Relaxed structures: Ta2Nb5

Films of Ta2Nb5 with (0001) faces were cut to different thicknesses. Each has the bulk's composition, and bare surfaces. Indices refer to the conventional cell of the ordered crystal (R-3m). On the cubic axes of the simpler crystal in which Nb and Ta aren't told apart, (0001) is of the type {111}. The in-plane lattice was held at the bulk's, and all atoms relaxed.

Ta2Nb5 (R-3m), relaxed in PBEsol (our DFT code):
{"group": "R-3m", "cell": {"a": 4.629, "c": 19.88}, "sites": [["Nb", "3a", 0, 0, 0], ["Nb", "6c", 0, 0, 0.2851], ["Nb", "6c", 0, 0, 0.429], ["Ta", "6c", 0, 0, 0.1426]]}

Ta2Nb5 (R-3m), relaxed in vdW-DF3-opt2 (Quantum ESPRESSO):
{"group": "R-3m", "cell": {"a": 4.647, "c": 19.951}, "sites": [["Nb", "3a", 0, 0, 0], ["Nb", "6c", 0, 0, 0.2851], ["Nb", "6c", 0, 0, 0.429], ["Ta", "6c", 0, 0, 0.1426]]}

Ta2Nb5 (R-3m), relaxed in r2SCAN+SOC (our DFT code):
{"group": "R-3m", "cell": {"a": 4.671, "c": 20.04}, "sites": [["Nb", "3a", 0, 0, 0], ["Nb", "6c", 0, 0, 0.2847], ["Nb", "6c", 0, 0, 0.4293], ["Ta", "6c", 0, 0, 0.1425]]}

The (0001) surface of Ta2Nb5 (R-3m), 6.6 Å film, relaxed in r2SCAN (our DFT code):
7
Lattice="4.6699 0 0 -2.335 4.0443 0 0 0 18.6672" pbc="T T F"
Ta 0 2.696 6.824
Nb 2.335 1.348 7.487
Nb 0 0 8.308
Nb 0 2.696 9.334
Nb 2.335 1.348 10.36
Nb 0 0 11.18
Ta 0 2.696 11.843

The (0001) surface of Ta2Nb5 (R-3m), 6.6 Å film, relaxed in PBEsol (our DFT code):
7
Lattice="4.6291 0 0 -2.3146 4.0089 0 0 0 18.6672" pbc="T T F"
Ta 0 2.673 6.831
Nb 2.315 1.336 7.501
Nb 0 0 8.322
Nb 0 2.673 9.334
Nb 2.315 1.336 10.345
Nb 0 0 11.166
Ta 0 2.673 11.836

The (0001) surface of Ta2Nb5 (R-3m), 6.6 Å film, relaxed in vdW-DF3-opt2 (Quantum ESPRESSO):
7
Lattice="4.6466 0 0 -2.3233 4.0241 0 0 0 18.6672" pbc="T T F"
Ta 0 2.683 6.813
Nb 2.323 1.341 7.491
Nb 0 0 8.322
Nb 0 2.683 9.334
Nb 2.323 1.341 10.345
Nb 0 0 11.177
Ta 0 2.683 11.854

The (0001) surface of Ta2Nb5 (R-3m), 6.6 Å film, relaxed in r2SCAN+SOC (our DFT code):
7
Lattice="4.6706 0 0 -2.3353 4.0449 0 0 0 18.6672" pbc="T T F"
Ta 0 2.697 6.821
Nb 2.335 1.348 7.483
Nb 0 0 8.304
Nb 0 2.697 9.334
Nb 2.335 1.348 10.363
Nb 0 0 11.184
Ta 0 2.697 11.846

The (0001) surface of Ta2Nb5 (R-3m), 13.3 Å film, relaxed in r2SCAN (our DFT code):
14
Lattice="4.6699 0 0 -2.335 4.0443 0 0 0 25.2926" pbc="T T F"
Ta 0 2.696 6.816
Nb 2.335 1.348 7.499
Nb 0 0 8.287
Nb 0 2.696 9.383
Nb 2.335 1.348 10.265
Nb 0 0 11.232
Ta 0 2.696 12.204
Ta 2.335 1.348 13.088
Nb 0 0 14.061
Nb 0 2.696 15.028
Nb 2.335 1.348 15.91
Nb 0 0 17.006
Nb 0 2.696 17.793
Ta 2.335 1.348 18.476

The (0001) surface of Ta2Nb5 (R-3m), 13.3 Å film, relaxed in PBEsol (our DFT code):
14
Lattice="4.6291 0 0 -2.3146 4.0089 0 0 0 25.2926" pbc="T T F"
Ta 0 2.673 6.848
Nb 2.315 1.336 7.537
Nb 0 0 8.327
Nb 0 2.673 9.406
Nb 2.315 1.336 10.278
Nb 0 0 11.237
Ta 0 2.673 12.21
Ta 2.315 1.336 13.083
Nb 0 0 14.055
Nb 0 2.673 15.014
Nb 2.315 1.336 15.887
Nb 0 0 16.966
Nb 0 2.673 17.756
Ta 2.315 1.336 18.444

The (0001) surface of Ta2Nb5 (R-3m), 13.3 Å film, relaxed in vdW-DF3-opt2 (Quantum ESPRESSO):
14
Lattice="4.6466 0 0 -2.3233 4.0241 0 0 0 25.2926" pbc="T T F"
Ta 0 2.683 6.813
Nb 2.323 1.341 7.507
Nb 0 0 8.309
Nb 0 2.683 9.387
Nb 2.323 1.341 10.264
Nb 0 0 11.23
Ta 0 2.683 12.209
Ta 2.323 1.341 13.083
Nb 0 0 14.062
Nb 0 2.683 15.028
Nb 2.323 1.341 15.905
Nb 0 0 16.984
Nb 0 2.683 17.785
Ta 2.323 1.341 18.479

The (0001) surface of Ta2Nb5 (R-3m), 13.3 Å film, relaxed in r2SCAN+SOC (our DFT code):
14
Lattice="4.6706 0 0 -2.3353 4.0449 0 0 0 25.2926" pbc="T T F"
Ta 0 2.697 6.817
Nb 2.335 1.348 7.493
Nb 0 0 8.284
Nb 0 2.697 9.386
Nb 2.335 1.348 10.267
Nb 0 0 11.233
Ta 0 2.697 12.203
Ta 2.335 1.348 13.09
Nb 0 0 14.059
Nb 0 2.697 15.026
Nb 2.335 1.348 15.906
Nb 0 0 17.009
Nb 0 2.697 17.799
Ta 2.335 1.348 18.475

The (0001) surface of Ta2Nb5 (R-3m), 19.9 Å film, relaxed in r2SCAN (our DFT code):
21
Lattice="4.6699 0 0 -2.335 4.0443 0 0 0 31.9179" pbc="T T F"
Ta 0 2.696 6.8
Nb 2.335 1.348 7.443
Nb 0 0 8.241
Nb 0 2.696 9.365
Nb 2.335 1.348 10.254
Nb 0 0 11.193
Ta 0 2.696 12.14
Ta 2.335 1.348 13.079
Nb 0 0 14.04
Nb 0 2.696 15.005
Nb 2.335 1.348 15.959
Nb 0 0 16.913
Nb 0 2.696 17.878
Ta 2.335 1.348 18.839
Ta 0 0 19.778
Nb 0 2.696 20.725
Nb 2.335 1.348 21.664
Nb 0 0 22.553
Nb 0 2.696 23.677
Nb 2.335 1.348 24.474
Ta 0 0 25.118

The (0001) surface of Ta2Nb5 (R-3m), 19.9 Å film, relaxed in PBEsol (our DFT code):
21
Lattice="4.6291 0 0 -2.3146 4.0089 0 0 0 31.9179" pbc="T T F"
Ta 0 2.673 6.858
Nb 2.315 1.336 7.514
Nb 0 0 8.312
Nb 0 2.673 9.414
Nb 2.315 1.336 10.292
Nb 0 0 11.225
Ta 0 2.673 12.178
Ta 2.315 1.336 13.103
Nb 0 0 14.057
Nb 0 2.673 15.016
Nb 2.315 1.336 15.959
Nb 0 0 16.901
Nb 0 2.673 17.861
Ta 2.315 1.336 18.815
Ta 0 0 19.74
Nb 0 2.673 20.693
Nb 2.315 1.336 21.625
Nb 0 0 22.504
Nb 0 2.673 23.606
Nb 2.315 1.336 24.404
Ta 0 0 25.059

The (0001) surface of Ta2Nb5 (R-3m), 19.9 Å film, relaxed in vdW-DF3-opt2 (Quantum ESPRESSO):
21
Lattice="4.6466 0 0 -2.3233 4.0241 0 0 0 31.9179" pbc="T T F"
Ta 0 2.683 6.807
Nb 2.323 1.341 7.469
Nb 0 0 8.279
Nb 0 2.683 9.379
Nb 2.323 1.341 10.263
Nb 0 0 11.202
Ta 0 2.683 12.161
Ta 2.323 1.341 13.089
Nb 0 0 14.047
Nb 0 2.683 15.012
Nb 2.323 1.341 15.959
Nb 0 0 16.906
Nb 0 2.683 17.871
Ta 2.323 1.341 18.829
Ta 0 0 19.757
Nb 0 2.683 20.716
Nb 2.323 1.341 21.655
Nb 0 0 22.539
Nb 0 2.683 23.639
Nb 2.323 1.341 24.449
Ta 0 0 25.11

The (0001) surface of Ta2Nb5 (R-3m), 19.9 Å film, relaxed in r2SCAN+SOC (our DFT code):
21
Lattice="4.6706 0 0 -2.3353 4.0449 0 0 0 31.9179" pbc="T T F"
Ta 0 2.697 6.802
Nb 2.335 1.348 7.442
Nb 0 0 8.241
Nb 0 2.697 9.37
Nb 2.335 1.348 10.258
Nb 0 0 11.196
Ta 0 2.697 12.141
Ta 2.335 1.348 13.08
Nb 0 0 14.038
Nb 0 2.697 15.004
Nb 2.335 1.348 15.959
Nb 0 0 16.914
Nb 0 2.697 17.879
Ta 2.335 1.348 18.838
Ta 0 0 19.777
Nb 0 2.697 20.722
Nb 2.335 1.348 21.66
Nb 0 0 22.548
Nb 0 2.697 23.677
Nb 2.335 1.348 24.476
Ta 0 0 25.115
